Relaxed structures: Cs2PbCl6

Films of Cs2PbCl6 with (111) faces were cut to different thicknesses. Each has the bulk's composition, and bare surfaces. The in-plane lattice was held at the bulk's, and all atoms relaxed.

The (111) surface of Cs2PbCl6 (Fm-3m), 6.3 Å film, relaxed in PBE (VASP):
9
Lattice="7.6569 0 0 -3.8285 6.6311 0 0 0 16.1268" pbc="T T F"
Cl 3.828 0.092 6.592
Cl 1.994 3.269 6.592
Cl 5.663 3.269 6.592
Cs 0 0 6.709
Pb 3.828 2.21 8.063
Cs 0 4.421 9.418
Cl 1.994 1.151 9.535
Cl 5.663 1.151 9.535
Cl 3.828 4.328 9.535

The (111) surface of Cs2PbCl6 (Fm-3m), 18.8 Å film, relaxed in PBE (VASP):
27
Lattice="7.6569 0 0 -3.8285 6.6311 0 0 0 28.6339" pbc="T T F"
Cl 3.828 0.078 6.566
Cl 1.982 3.276 6.566
Cl 5.675 3.276 6.566
Cs 0 0 6.718
Pb 3.828 2.21 7.991
Cl 2.02 1.166 9.523
Cl 5.637 1.166 9.523
Cl 3.828 4.298 9.523
Cs 0 4.421 9.63
Cs 3.828 2.21 12.734
Cl 0 2.319 12.831
Cl -1.82 5.472 12.831
Cl 1.82 5.472 12.831
Pb 0 4.421 14.317
Cl -1.82 3.37 15.803
Cl 1.82 3.37 15.803
Cl 0 6.522 15.803
Cs 0 0 15.9
Cs 0 4.421 19.004
Cl 1.808 1.044 19.111
Cl 5.849 1.044 19.111
Cl 3.828 4.543 19.111
Pb 0 0 20.643
Cs 3.828 2.21 21.915
Cl 0 2.132 22.068
Cl -1.982 5.565 22.068
Cl 1.982 5.565 22.068
